Relaxed structures: Sr2CaAu2

In Sr2CaAu2, one Ca atom in 6 was replaced by Sc, Cd or Ta. All runs used one cell of 30 atoms, in which the atoms and the lattice relaxed.

Sr2CaAu2 (P4/mbm), relaxed in r2SCAN:
{"group": "P4/mbm", "cell": {"a": 8.237, "c": 4.509}, "sites": [["Au", "4h", 0.1329, 0.3671, 0.5], ["Ca", "2b", 0, 0, 0.5], ["Sr", "4g", 0.1639, 0.6639, 0]]}

Sc substituting for Ca in Sr2CaAu2 (P4/mbm), 1 in 6, relaxed in r2SCAN:
{"group": "P4/m", "cell": {"a": 8.174, "c": 13.556}, "sites": [["Au", "4j", 0.1258, 0.3457, 0], ["Au", "8l", 0.1329, 0.368, 0.3331], ["Ca", "1c", 0.5, 0.5, 0], ["Ca", "2g", 0, 0, 0.3316], ["Ca", "2h", 0.5, 0.5, 0.3305], ["Sc", "1a", 0, 0, 0], ["Sr", "4k", 0.1653, 0.6645, 0.5], ["Sr", "8l", 0.1606, 0.6677, 0.1651]]}

Sc substituting for Ca in Sr2CaAu2 (P4/mbm), 1 in 6, relaxed in PBEsol:
{"group": "P4/m", "cell": {"a": 8.038, "c": 13.468}, "sites": [["Au", "4j", 0.1223, 0.3497, 0], ["Au", "8l", 0.131, 0.3699, 0.3332], ["Ca", "1c", 0.5, 0.5, 0], ["Ca", "2g", 0, 0, 0.3319], ["Ca", "2h", 0.5, 0.5, 0.3308], ["Sc", "1a", 0, 0, 0], ["Sr", "4k", 0.1662, 0.6654, 0.5], ["Sr", "8l", 0.1622, 0.6688, 0.1653]]}

Cd substituting for Ca in Sr2CaAu2 (P4/mbm), 1 in 6, relaxed in r2SCAN:
{"group": "P4/m", "cell": {"a": 8.228, "c": 13.343}, "sites": [["Au", "4j", 0.1369, 0.3751, 0], ["Au", "8l", 0.1311, 0.3675, 0.3307], ["Ca", "1c", 0.5, 0.5, 0], ["Ca", "2g", 0, 0, 0.338], ["Ca", "2h", 0.5, 0.5, 0.3247], ["Cd", "1a", 0, 0, 0], ["Sr", "4k", 0.1677, 0.6619, 0.5], ["Sr", "8l", 0.1574, 0.6752, 0.1606]]}

Cd substituting for Ca in Sr2CaAu2 (P4/mbm), 1 in 6, relaxed in PBEsol:
{"group": "P4/m", "cell": {"a": 8.103, "c": 13.217}, "sites": [["Au", "4j", 0.1339, 0.3735, 0], ["Au", "8l", 0.1298, 0.3696, 0.3309], ["Ca", "1c", 0.5, 0.5, 0], ["Ca", "2g", 0, 0, 0.3376], ["Ca", "2h", 0.5, 0.5, 0.3247], ["Cd", "1a", 0, 0, 0], ["Sr", "4k", 0.1685, 0.6625, 0.5], ["Sr", "8l", 0.1583, 0.6751, 0.1609]]}

Ta substituting for Ca in Sr2CaAu2 (P4/mbm), 1 in 6, relaxed in r2SCAN:
{"group": "P4/m", "cell": {"a": 8.115, "c": 13.678}, "sites": [["Au", "4j", 0.1194, 0.3234, 0], ["Au", "8l", 0.132, 0.3686, 0.3336], ["Ca", "1c", 0.5, 0.5, 0], ["Ca", "2g", 0, 0, 0.3325], ["Ca", "2h", 0.5, 0.5, 0.3278], ["Sr", "4k", 0.1671, 0.6647, 0.5], ["Sr", "8l", 0.1573, 0.6717, 0.1643], ["Ta", "1a", 0, 0, 0]]}

Ta substituting for Ca in Sr2CaAu2 (P4/mbm), 1 in 6, relaxed in PBEsol:
{"group": "P4/m", "cell": {"a": 7.957, "c": 13.655}, "sites": [["Au", "4j", 0.1153, 0.3304, 0], ["Au", "8l", 0.1305, 0.3702, 0.3338], ["Ca", "1c", 0.5, 0.5, 0], ["Ca", "2g", 0, 0, 0.3339], ["Ca", "2h", 0.5, 0.5, 0.3277], ["Sr", "4k", 0.1685, 0.6651, 0.5], ["Sr", "8l", 0.1592, 0.6739, 0.1648], ["Ta", "1a", 0, 0, 0]]}
